Relaxed structures: ScAuO3

In ScAuO3, one Au atom in 6 (site 2 of 2) was replaced by Co, Zn or Pb. All runs used one cell of 30 atoms, in which the atoms and the lattice relaxed.

ScAuO3 (Cmmm), relaxed in r2SCAN+rVV10:
{"group": "Cmmm", "cell": {"a": 8.018, "b": 10.074, "c": 3.152}, "sites": [["Au", "2a", 0, 0, 0], ["Au", "2b", 0, 0.5, 0], ["O", "4j", 0, 0.1316, 0.5], ["O", "8p", 0.1704, 0.3607, 0], ["Sc", "4f", 0.25, 0.25, 0.5]]}

ScAuO3 (started in Cmmm), relaxed in HSE06:
{"group": "C2/m", "cell": {"a": 8.078, "b": 10.063, "c": 3.145, "beta": 90.01}, "sites": [["Au", "2a", 0, 0, 0], ["Au", "2b", 0, 0.5, 0], ["O", "4h", 0, 0.1292, 0.5], ["O", "8j", 0.1688, 0.3606, 0.9999], ["Sc", "4f", 0.25, 0.25, 0.5]]}

ScAuO3 (started in Cmmm), relaxed in LC-ωPBE:
{"group": "C2/m", "cell": {"a": 8.018, "b": 10.07, "c": 3.126, "beta": 90.05}, "sites": [["Au", "2a", 0, 0, 0], ["Au", "2b", 0, 0.5, 0], ["O", "4h", 0, 0.1278, 0.5], ["O", "8j", 0.169, 0.3616, 0.9995], ["Sc", "4f", 0.25, 0.25, 0.5]]}

Co substituting for Au (site 2 of 2) in ScAuO3 (Cmmm), 1 in 6, spin-polarized, relaxed in r2SCAN:
{"group": "C2/m", "cell": {"a": 10.195, "b": 9.941, "c": 8.616, "beta": 120.36}, "sites": [["Au", "2d", 0, 0.5, 0.5], ["Au", "4i", 0.1643, 0.5, 0.1656], ["Au", "4i", 0.1667, 0, 0.1672], ["Co", "2c", 0, 0, 0.5], ["O", "4g", 0, 0.1319, 0], ["O", "8j", 0.0564, 0.1312, 0.3961], ["O", "8j", 0.1076, 0.3587, 0.2793], ["O", "8j", 0.1669, 0.3669, 0.6653], ["O", "8j", 0.2185, 0.3602, 0.0483], ["Sc", "4f", 0.25, 0.25, 0.5], ["Sc", "8j", 0.0833, 0.2441, 0.8273]]}

Co substituting for Au (site 2 of 2) in ScAuO3 (Cmmm), 1 in 6, spin-polarized, relaxed in PBEsol:
{"group": "C2/m", "cell": {"a": 10.163, "b": 9.856, "c": 8.586, "beta": 120.15}, "sites": [["Au", "2d", 0, 0.5, 0.5], ["Au", "4i", 0.1629, 0.5, 0.1642], ["Au", "4i", 0.1672, 0, 0.1679], ["Co", "2c", 0, 0, 0.5], ["O", "4g", 0, 0.1325, 0], ["O", "8j", 0.0564, 0.1307, 0.3983], ["O", "8j", 0.1074, 0.3578, 0.279], ["O", "8j", 0.1662, 0.3661, 0.6644], ["O", "8j", 0.2173, 0.3597, 0.0469], ["Sc", "4f", 0.25, 0.25, 0.5], ["Sc", "8j", 0.0833, 0.2431, 0.8276]]}

Co substituting for Au (site 2 of 2) in ScAuO3 (Cmmm), 1 in 6, spin-polarized, relaxed in r2SCAN+rVV10:
{"group": "C2/m", "cell": {"a": 10.148, "b": 9.925, "c": 8.571, "beta": 120.19}, "sites": [["Au", "2d", 0, 0.5, 0.5], ["Au", "4i", 0.1641, 0.5, 0.1654], ["Au", "4i", 0.1668, 0, 0.1672], ["Co", "2c", 0, 0, 0.5], ["O", "4g", 0, 0.1323, 0], ["O", "8j", 0.0568, 0.1309, 0.3959], ["O", "8j", 0.1072, 0.3589, 0.2796], ["O", "8j", 0.1669, 0.3665, 0.6653], ["O", "8j", 0.2183, 0.3605, 0.0474], ["Sc", "4f", 0.25, 0.25, 0.5], ["Sc", "8j", 0.0834, 0.2438, 0.8273]]}

Co substituting for Au (site 2 of 2) in ScAuO3 (Cmmm), 1 in 6, spin-polarized, relaxed in HSE06:
{"group": "C2/m", "cell": {"a": 10.168, "b": 9.939, "c": 8.612, "beta": 120.56}, "sites": [["Au", "2d", 0, 0.5, 0.5], ["Au", "4i", 0.1641, 0.5, 0.1652], ["Au", "4i", 0.1666, 0, 0.1672], ["Co", "2c", 0, 0, 0.5], ["O", "4g", 0, 0.13, 0], ["O", "8j", 0.0554, 0.1318, 0.396], ["O", "8j", 0.1085, 0.3592, 0.2793], ["O", "8j", 0.167, 0.3692, 0.6655], ["O", "8j", 0.2189, 0.3605, 0.0495], ["Sc", "4f", 0.25, 0.25, 0.5], ["Sc", "8j", 0.0832, 0.2449, 0.8278]]}

Co substituting for Au (site 2 of 2) in ScAuO3 (Cmmm), 1 in 6, spin-polarized, relaxed in LC-ωPBE:
{"group": "C2/m", "cell": {"a": 10.108, "b": 9.943, "c": 8.542, "beta": 120.47}, "sites": [["Au", "2d", 0, 0.5, 0.5], ["Au", "4i", 0.164, 0.5, 0.1654], ["Au", "4i", 0.1666, 0, 0.1672], ["Co", "2c", 0, 0, 0.5], ["O", "4g", 0, 0.1285, 0], ["O", "8j", 0.0558, 0.1307, 0.3963], ["O", "8j", 0.108, 0.3601, 0.2795], ["O", "8j", 0.1671, 0.3707, 0.6655], ["O", "8j", 0.2191, 0.3614, 0.0495], ["Sc", "4f", 0.25, 0.25, 0.5], ["Sc", "8j", 0.0834, 0.245, 0.8279]]}

Zn substituting for Au (site 2 of 2) in ScAuO3 (Cmmm), 1 in 6, spin-polarized, relaxed in r2SCAN:
{"group": "C2/m", "cell": {"a": 10.202, "b": 10.025, "c": 8.629, "beta": 120.48}, "sites": [["Au", "2d", 0, 0.5, 0.5], ["Au", "4i", 0.1664, 0.5, 0.1662], ["Au", "4i", 0.1665, 0, 0.1672], ["O", "4g", 0, 0.1316, 0], ["O", "8j", 0.0565, 0.1361, 0.392], ["O", "8j", 0.1091, 0.3602, 0.2793], ["O", "8j", 0.167, 0.368, 0.666], ["O", "8j", 0.2209, 0.3606, 0.0503], ["Sc", "4f", 0.25, 0.25, 0.5], ["Sc", "8j", 0.0827, 0.2465, 0.8288], ["Zn", "2c", 0, 0, 0.5]]}

Zn substituting for Au (site 2 of 2) in ScAuO3 (Cmmm), 1 in 6, spin-polarized, relaxed in PBEsol:
{"group": "C2/m", "cell": {"a": 10.189, "b": 9.972, "c": 8.613, "beta": 120.54}, "sites": [["Au", "2d", 0, 0.5, 0.5], ["Au", "4i", 0.1666, 0, 0.167], ["Au", "4i", 0.1666, 0.5, 0.1653], ["O", "4g", 0, 0.1316, 0], ["O", "8j", 0.0573, 0.1374, 0.3919], ["O", "8j", 0.1093, 0.3605, 0.2781], ["O", "8j", 0.1669, 0.368, 0.6662], ["O", "8j", 0.2209, 0.3604, 0.0499], ["Sc", "4f", 0.25, 0.25, 0.5], ["Sc", "8j", 0.082, 0.2459, 0.8275], ["Zn", "2c", 0, 0, 0.5]]}

Zn substituting for Au (site 2 of 2) in ScAuO3 (Cmmm), 1 in 6, spin-polarized, relaxed in r2SCAN+rVV10:
{"group": "C2/m", "cell": {"a": 10.154, "b": 10.011, "c": 8.581, "beta": 120.31}, "sites": [["Au", "2d", 0, 0.5, 0.5], ["Au", "4i", 0.1663, 0.5, 0.1661], ["Au", "4i", 0.1665, 0, 0.1672], ["O", "4g", 0, 0.132, 0], ["O", "8j", 0.0568, 0.1356, 0.3918], ["O", "8j", 0.1088, 0.3605, 0.2796], ["O", "8j", 0.1669, 0.3676, 0.6661], ["O", "8j", 0.2209, 0.3609, 0.0496], ["Sc", "4f", 0.25, 0.25, 0.5], ["Sc", "8j", 0.0827, 0.2462, 0.8287], ["Zn", "2c", 0, 0, 0.5]]}

Zn substituting for Au (site 2 of 2) in ScAuO3 (Cmmm), 1 in 6, spin-polarized, relaxed in HSE06:
{"group": "C2/m", "cell": {"a": 10.194, "b": 10.014, "c": 8.627, "beta": 120.71}, "sites": [["Au", "2d", 0, 0.5, 0.5], ["Au", "4i", 0.1663, 0, 0.1672], ["Au", "4i", 0.1665, 0.5, 0.1666], ["O", "4g", 0, 0.1296, 0], ["O", "8j", 0.0558, 0.1362, 0.3916], ["O", "8j", 0.1096, 0.3603, 0.2792], ["O", "8j", 0.1669, 0.3701, 0.666], ["O", "8j", 0.2215, 0.3608, 0.0521], ["Sc", "4f", 0.25, 0.25, 0.5], ["Sc", "8j", 0.0832, 0.2478, 0.83], ["Zn", "2c", 0, 0, 0.5]]}

Zn substituting for Au (site 2 of 2) in ScAuO3 (Cmmm), 1 in 6, spin-polarized, relaxed in LC-ωPBE:
{"group": "C2/m", "cell": {"a": 10.125, "b": 10.0, "c": 8.56, "beta": 120.6}, "sites": [["Au", "2d", 0, 0.5, 0.5], ["Au", "4i", 0.166, 0.5, 0.1667], ["Au", "4i", 0.1664, 0, 0.1672], ["O", "4g", 0, 0.1282, 0], ["O", "8j", 0.0561, 0.1342, 0.3925], ["O", "8j", 0.1091, 0.361, 0.2794], ["O", "8j", 0.1669, 0.3713, 0.666], ["O", "8j", 0.221, 0.3617, 0.0516], ["Sc", "4f", 0.25, 0.25, 0.5], ["Sc", "8j", 0.0834, 0.2471, 0.8297], ["Zn", "2c", 0, 0, 0.5]]}

Pb substituting for Au (site 2 of 2) in ScAuO3 (Cmmm), 1 in 6, relaxed in r2SCAN:
{"group": "C2/m", "cell": {"a": 10.319, "b": 10.239, "c": 8.699, "beta": 120.76}, "sites": [["Au", "2d", 0, 0.5, 0.5], ["Au", "4i", 0.1701, 0, 0.1686], ["Au", "4i", 0.1739, 0.5, 0.1706], ["O", "4g", 0, 0.1329, 0], ["O", "8j", 0.0575, 0.1448, 0.3787], ["O", "8j", 0.1146, 0.3622, 0.2792], ["O", "8j", 0.1617, 0.367, 0.6638], ["O", "8j", 0.2296, 0.3604, 0.0593], ["Pb", "2c", 0, 0, 0.5], ["Sc", "4f", 0.25, 0.25, 0.5], ["Sc", "8j", 0.0804, 0.2535, 0.8422]]}

Pb substituting for Au (site 2 of 2) in ScAuO3 (Cmmm), 1 in 6, relaxed in PBEsol:
{"group": "C2/m", "cell": {"a": 10.322, "b": 10.245, "c": 8.728, "beta": 121.47}, "sites": [["Au", "2d", 0, 0.5, 0.5], ["Au", "4i", 0.1678, 0, 0.1667], ["Au", "4i", 0.175, 0.5, 0.1708], ["O", "4g", 0, 0.1313, 0], ["O", "8j", 0.0571, 0.1487, 0.3771], ["O", "8j", 0.1156, 0.3625, 0.2781], ["O", "8j", 0.1649, 0.3698, 0.6676], ["O", "8j", 0.231, 0.3603, 0.0609], ["Pb", "2c", 0, 0, 0.5], ["Sc", "4f", 0.25, 0.25, 0.5], ["Sc", "8j", 0.0807, 0.2553, 0.8415]]}

Pb substituting for Au (site 2 of 2) in ScAuO3 (Cmmm), 1 in 6, relaxed in r2SCAN+rVV10:
{"group": "C2/m", "cell": {"a": 10.266, "b": 10.195, "c": 8.625, "beta": 120.25}, "sites": [["Au", "2d", 0, 0.5, 0.5], ["Au", "4i", 0.1715, 0, 0.1695], ["Au", "4i", 0.1736, 0.5, 0.1705], ["O", "4g", 0, 0.134, 0], ["O", "8j", 0.0579, 0.1429, 0.3789], ["O", "8j", 0.1141, 0.3624, 0.2801], ["O", "8j", 0.1597, 0.3651, 0.6619], ["O", "8j", 0.2297, 0.3606, 0.0587], ["Pb", "2c", 0, 0, 0.5], ["Sc", "4f", 0.25, 0.25, 0.5], ["Sc", "8j", 0.0802, 0.253, 0.8427]]}
